Relaxed structures: CdZn5S3Se3

One point defect at a time was put into CdZn5S3Se3: Se vacancy (site 2 of 3); S-on-Se antisite (site 3 of 3). The perfect cell has 36 atoms. Its lattice was held, and the atoms relaxed.

CdZn5S3Se3 (Cm), relaxed in HSE06:
{"group": "Cm", "cell": {"a": 14.769, "b": 3.979, "c": 9.511, "beta": 105.53}, "sites": [["Cd", "2a", 0.2772, 0, 0.0567], ["S", "2a", 0.1463, 0, 0.1851], ["S", "2a", 0.2628, 0.5, 0.8889], ["S", "2a", 0.4365, 0, 0.2441], ["Se", "2a", 0.0979, 0, 0.5696], ["Se", "2a", 0.3198, 0.5, 0.5079], ["Se", "2a", 0.4872, 0, 0.8533], ["Zn", "2a", 0.0559, 0.5, 0.122], ["Zn", "2a", 0.1129, 0.5, 0.725], ["Zn", "2a", 0.2201, 0, 0.4373], ["Zn", "2a", 0.3868, 0.5, 0.7763], ["Zn", "2a", 0.4467, 0.5, 0.3838]]}

CdZn5S3Se3 (Cm), relaxed in r2SCAN+D4:
{"group": "Cm", "cell": {"a": 14.65, "b": 3.937, "c": 9.427, "beta": 105.64}, "sites": [["Cd", "2a", 0.277, 0, 0.0573], ["S", "2a", 0.1458, 0, 0.1857], ["S", "2a", 0.263, 0.5, 0.8872], ["S", "2a", 0.4371, 0, 0.2448], ["Se", "2a", 0.0978, 0, 0.5696], ["Se", "2a", 0.32, 0.5, 0.5075], ["Se", "2a", 0.4875, 0, 0.8534], ["Zn", "2a", 0.0558, 0.5, 0.1221], ["Zn", "2a", 0.1127, 0.5, 0.7252], ["Zn", "2a", 0.2198, 0, 0.4377], ["Zn", "2a", 0.3869, 0.5, 0.7758], ["Zn", "2a", 0.4466, 0.5, 0.3837]]}

A neutral Se vacancy (site 2 of 3) in CdZn5S3Se3 (Cm), 36-atom cell, relaxed in HSE06:
35
Lattice="7.3845 -5.9688 0.0012 7.3845 5.9688 0.0012 -2.5482 0 9.1629" pbc="T T T"
Cd 4.008 0 0.416
Cd 11.393 1.989 0.417
Cd 11.325 -1.99 0.474
Zn 7.885 -3.984 1.07
Zn 7.885 0.005 1.07
S 9.072 -1.99 1.647
Zn 8.026 3.979 1.589
S 1.742 0.027 1.722
S 9.126 1.963 1.723
S 5.82 -3.965 2.207
S 5.82 -0.014 2.207
S 5.832 3.979 2.237
Zn 5.612 -1.99 3.511
Zn 12.994 0.042 3.509
Zn 5.61 1.947 3.508
Zn 9.509 -1.99 3.959
Zn 2.113 0.005 4.097
Zn 9.498 1.984 4.098
Se 10.813 -0.025 4.647
Se 3.428 2.014 4.646
Se 3.426 -1.99 4.674
Se 7.38 -1.99 5.204
Se -0.074 -0.037 5.269
Se 7.31 2.027 5.271
Zn 7.252 -3.965 6.662
Zn 7.252 -0.014 6.662
Zn 6.526 3.979 6.703
Zn 3.63 -1.99 7.148
Zn 11.382 -0.385 7.076
Zn 3.998 2.374 7.075
Se 5.011 -4.067 7.784
Se 5.011 0.088 7.784
S 1.404 -1.99 8.052
S 9.152 -0.05 8.084
S 1.768 2.039 8.083

A neutral Se vacancy (site 2 of 3) in CdZn5S3Se3 (Cm), 36-atom cell, relaxed in PBEsol:
35
Lattice="7.3027 -5.8919 -0.0047 7.3027 5.8919 -0.0047 -2.5273 0 9.0538" pbc="T T T"
Cd 3.964 0.002 0.403
Cd 11.267 1.962 0.398
Cd 11.193 -1.964 0.457
Zn 7.796 -3.935 1.047
Zn 7.796 0.007 1.047
S 8.963 -1.964 1.615
Zn 7.941 3.928 1.572
S 1.726 0.036 1.704
S 9.028 1.928 1.7
S 5.759 -3.913 2.176
S 5.759 -0.015 2.176
S 5.766 3.928 2.209
Zn 5.544 -1.964 3.461
Zn 12.841 0.042 3.45
Zn 5.538 1.922 3.455
Zn 9.399 -1.964 3.896
Zn 9.378 1.964 4.047
Zn 2.075 0 4.052
Se 3.387 -1.964 4.62
Se 10.689 -0.024 4.589
Se 3.386 1.988 4.593
Se 7.296 -1.964 5.134
Se -0.089 -0.042 5.218
Se 7.214 2.006 5.213
Zn 7.172 -3.908 6.587
Zn 7.172 -0.02 6.587
Zn 6.402 3.928 6.625
Zn 11.286 -0.44 6.982
Zn 3.984 2.404 6.987
Zn 3.574 -1.964 7.069
Se 4.946 -4.028 7.679
Se 4.946 0.1 7.679
S 1.35 -1.964 7.927
S 9.074 -0.052 7.96
S 1.771 2.016 7.965

A neutral Se vacancy (site 2 of 3) in CdZn5S3Se3 (Cm), 36-atom cell, relaxed in r2SCAN:
35
Lattice="7.3511 -5.9298 -0.0038 7.3511 5.9298 -0.0038 -2.5428 0 9.1148" pbc="T T T"
Cd 3.989 0.005 0.407
Cd 11.34 1.972 0.403
Cd 11.264 -1.977 0.465
Zn 7.845 -3.96 1.057
Zn 7.845 0.007 1.057
S 9.017 -1.977 1.635
Zn 7.994 3.953 1.596
S 1.73 0.031 1.719
S 9.081 1.946 1.715
S 5.798 -3.938 2.196
S 5.798 -0.015 2.196
S 5.81 3.953 2.225
Zn 5.582 -1.977 3.49
Zn 12.929 0.043 3.479
Zn 5.578 1.934 3.483
Zn 9.458 -1.977 3.93
Zn 2.095 0.003 4.082
Zn 9.446 1.973 4.078
Se 3.41 -1.977 4.649
Se 10.761 -0.025 4.614
Se 3.41 2.002 4.618
Se 7.342 -1.977 5.171
Se -0.083 -0.038 5.244
Se 7.268 2.014 5.24
Zn 7.217 -3.936 6.627
Zn 7.217 -0.018 6.627
Zn 6.456 3.953 6.656
Zn 11.353 -0.43 7.025
Zn 4.002 2.407 7.029
Zn 3.605 -1.977 7.112
Se 4.985 -4.05 7.737
Se 4.985 0.097 7.737
S 1.378 -1.977 7.986
S 9.126 -0.055 8.013
S 1.775 2.031 8.017

A neutral Se vacancy (site 2 of 3) in CdZn5S3Se3 (Cm), 36-atom cell, relaxed in r2SCAN+D4:
35
Lattice="7.3248 -5.906 -0.0047 7.3248 5.906 -0.0047 -2.5349 0 9.0801" pbc="T T T"
Cd 3.973 0.011 0.405
Cd 11.298 1.958 0.4
Cd 11.217 -1.969 0.462
Zn 7.814 -3.944 1.049
Zn 7.814 0.007 1.049
S 8.981 -1.969 1.627
Zn 7.966 3.937 1.573
S 1.724 0.034 1.71
S 9.048 1.935 1.705
S 5.776 -3.922 2.186
S 5.776 -0.015 2.186
S 5.789 3.937 2.209
Zn 5.558 -1.969 3.475
Zn 12.879 0.04 3.461
Zn 5.554 1.929 3.466
Zn 9.423 -1.969 3.915
Zn 2.085 0.006 4.068
Zn 9.41 1.963 4.063
Se 3.395 -1.969 4.63
Se 10.723 -0.027 4.602
Se 3.399 1.996 4.606
Se 7.313 -1.969 5.149
Se -0.086 -0.038 5.225
Se 7.239 2.007 5.22
Zn 7.19 -3.918 6.604
Zn 7.19 -0.019 6.604
Zn 6.452 3.937 6.642
Zn 11.325 -0.455 7.005
Zn 4 2.424 7.01
Zn 3.591 -1.969 7.084
Se 4.962 -4.039 7.704
Se 4.962 0.102 7.704
S 1.364 -1.969 7.954
S 9.099 -0.057 7.976
S 1.775 2.026 7.981

A neutral S-on-Se antisite (site 3 of 3) in CdZn5S3Se3 (Cm), 36-atom cell, relaxed in HSE06:
36
Lattice="7.3845 -5.9688 0.0012 7.3845 5.9688 0.0012 -2.5482 0 9.1629" pbc="T T T"
Cd 11.336 -1.983 0.509
Cd 3.946 0 0.522
Cd 11.336 1.983 0.509
Zn 7.888 -3.982 1.131
Zn 7.904 0 1.122
Zn 7.888 3.982 1.131
S 9.081 -1.984 1.711
S 1.685 0 1.7
S 9.081 1.984 1.711
S 5.824 0 2.238
S 5.806 -3.99 2.253
S 5.806 3.99 2.253
Zn 5.624 -1.987 3.522
Zn 5.624 1.987 3.522
Zn 12.927 0 3.559
Zn 9.57 -1.925 4.026
Zn 2.121 0 4.012
Zn 9.57 1.925 4.026
Se 3.427 -2.001 4.655
S 10.812 0 4.654
Se 3.427 2.001 4.655
Se 7.402 -1.981 5.213
Se -0.032 0 5.219
Se 7.402 1.981 5.213
Zn 7.206 -3.971 6.641
Zn 7.199 0 6.643
Zn 7.206 3.971 6.641
Zn 11.117 0 7.029
Zn 3.737 -1.992 7.114
Zn 3.737 1.992 7.114
Se 5.016 -3.988 7.813
Se 5.021 0 7.822
Se 5.016 3.988 7.813
S 1.616 -1.988 8.145
S 9.017 0 8.12
S 1.616 1.988 8.145

A neutral S-on-Se antisite (site 3 of 3) in CdZn5S3Se3 (Cm), 36-atom cell, relaxed in PBEsol:
36
Lattice="7.3027 -5.8919 -0.0047 7.3027 5.8919 -0.0047 -2.5273 0 9.0538" pbc="T T T"
Cd 11.206 -1.957 0.497
Cd 3.898 0 0.518
Cd 11.206 1.957 0.497
Zn 7.798 -3.93 1.113
Zn 7.815 0 1.105
Zn 7.798 3.93 1.113
S 8.974 -1.959 1.685
S 1.659 0 1.679
S 8.974 1.959 1.685
S 5.744 -3.939 2.225
S 5.763 0 2.209
S 5.744 3.939 2.225
Zn 5.557 -1.961 3.472
Zn 12.776 0 3.504
Zn 5.557 1.961 3.472
Zn 9.461 -1.897 3.97
Zn 2.091 0 3.962
Zn 9.461 1.897 3.97
Se 3.388 -1.975 4.594
S 10.691 0 4.587
Se 3.388 1.975 4.594
Se 7.317 -1.956 5.142
Se 7.317 1.956 5.142
Se -0.036 0 5.155
Zn 7.12 -3.92 6.558
Zn 7.112 0 6.56
Zn 7.12 3.92 6.558
Zn 10.989 0 6.929
Zn 3.691 -1.966 7.024
Zn 3.691 1.966 7.024
Se 4.957 -3.937 7.715
Se 4.962 0 7.725
Se 4.957 3.937 7.715
S 1.597 -1.962 8.037
S 8.917 0 8.005
S 1.597 1.962 8.037

A neutral S-on-Se antisite (site 3 of 3) in CdZn5S3Se3 (Cm), 36-atom cell, relaxed in r2SCAN:
36
Lattice="7.3511 -5.9298 -0.0038 7.3511 5.9298 -0.0038 -2.5428 0 9.1148" pbc="T T T"
Cd 11.28 -1.969 0.501
Cd 3.923 0 0.521
Cd 11.28 1.969 0.501
Zn 7.849 -3.955 1.121
Zn 7.865 0 1.113
Zn 7.849 3.955 1.121
S 9.031 -1.971 1.701
S 1.667 0 1.695
S 9.031 1.971 1.701
S 5.785 -3.964 2.243
S 5.803 0 2.228
S 5.785 3.964 2.243
Zn 5.596 -1.974 3.5
Zn 12.865 0 3.533
Zn 5.596 1.974 3.5
Zn 9.522 -1.911 4.001
Zn 2.105 0 3.993
Zn 9.522 1.911 4.001
Se 3.411 -1.988 4.624
S 10.763 0 4.618
Se 3.411 1.988 4.624
Se 7.365 -1.968 5.179
Se -0.036 0 5.19
Se 7.365 1.968 5.179
Zn 7.167 -3.945 6.601
Zn 7.16 0 6.603
Zn 7.167 3.945 6.601
Zn 11.065 0 6.978
Zn 3.718 -1.978 7.069
Zn 3.718 1.978 7.069
Se 4.991 -3.962 7.768
Se 4.997 0 7.777
Se 4.991 3.962 7.768
S 1.609 -1.974 8.084
S 8.977 0 8.053
S 1.609 1.974 8.084

A neutral S-on-Se antisite (site 3 of 3) in CdZn5S3Se3 (Cm), 36-atom cell, relaxed in r2SCAN+D4:
36
Lattice="7.3248 -5.906 -0.0047 7.3248 5.906 -0.0047 -2.5349 0 9.0801" pbc="T T T"
Cd 11.239 -1.961 0.499
Cd 3.908 0 0.521
Cd 11.239 1.961 0.499
Zn 7.821 -3.939 1.116
Zn 7.837 0 1.107
Zn 7.821 3.939 1.116
S 8.998 -1.964 1.693
S 1.66 0 1.689
S 8.998 1.964 1.693
S 5.764 -3.948 2.233
S 5.783 0 2.218
S 5.764 3.948 2.233
Zn 5.575 -1.966 3.484
Zn 12.817 0 3.516
Zn 5.575 1.966 3.484
Zn 9.487 -1.903 3.985
Zn 2.096 0 3.978
Zn 9.487 1.903 3.985
Se 3.399 -1.98 4.606
S 10.724 0 4.599
Se 3.399 1.98 4.606
Se 7.338 -1.961 5.158
Se -0.037 0 5.17
Se 7.338 1.961 5.158
Zn 7.139 -3.929 6.576
Zn 7.133 0 6.577
Zn 7.139 3.929 6.576
Zn 11.025 0 6.949
Zn 3.704 -1.97 7.041
Zn 3.704 1.97 7.041
Se 4.973 -3.946 7.738
Se 4.979 0 7.747
Se 4.973 3.946 7.738
S 8.946 0 8.02
S 1.603 -1.966 8.053
S 1.603 1.966 8.053
